Crystal record: LaNi4Ga6 (P-6m2)

This crystal was modelled from LaPt4Ga6 (P-6m2) by replacing Pt by Ni.

Method
The geometry is from r2SCAN (our DFT code, 500 eV cutoff) under symmetry constraints. Values from the hybrid HSE06 (our DFT code) and the machine-learned potential SevenNet-0 follow a separate relaxation.

Computing times, on virtual CPUs of a shared AMD EPYC server
Method | k-points | One run
r2SCAN (our DFT code) | 5×5×8 | 80 s on 1 CPU
OFR2 (VASP) | 5×5×8 | not given
r2SCAN (our DFT code, second run) | 5×5×8 | 3.2 min on 2 CPUs
HSE06 (our DFT code) | 5×5×8 | 80 s on 8 CPUs
SevenNet-0 | n/a | under 1 s on 1 CPU
One run is the wall time to compute the 11-atom cell from scratch, at fixed geometry with those k-points, plus any analysis of its bands, orbitals and charges, which differs between methods.

r2SCAN: This metal's shear constants change too much with the k-mesh or smearing to give. The properties listed below are for a state with no moment on Ni. HSE06 tends to make a metal's bands too wide and its moments too large, so a GGA is often nearer to measurement. The density of states is a broadened average over interpolated bands, and can be 20% or more from the value at the Fermi level itself.

Structure
The crystal is hexagonal (P-6m2). Its primitive cell in fractional coordinates:
a, b, c = 6.912, 6.912, 3.988 Å; α, β, γ = 90°, 90°, 120°
Ga 0.5347 0.4653 0
Ga 0.9305 0.4653 0
Ga 0.5347 0.0695 0
Ga 0.2013 0.7987 0.5
Ga 0.5974 0.7987 0.5
Ga 0.2013 0.4026 0.5
La 0 0 0
Ni 0.3333 0.6667 0
Ni 0.7879 0.2121 0.5
Ni 0.4242 0.2121 0.5
Ni 0.7879 0.5758 0.5

Properties
Formation energy (eV/atom): r2SCAN gives −0.479, HSE06 gives −0.527, SevenNet-0 gives −0.493
Volume per atom (Å³): r2SCAN gives 15.00, HSE06 gives 15.08, SevenNet-0 gives 15.40
Bulk modulus (GPa): r2SCAN gives 125, SevenNet-0 gives 117
Density of states within 0.4 eV of E_F (states/eV per atom): r2SCAN gives 0.41, HSE06 gives 0.32

It has no band gap in r2SCAN, and the states at the Fermi level are mainly Ni d and Ga p. It has none in HSE06 either.

Stability
At 0 K, PBEsol in our DFT code finds no imaginary vibration at the zone centre.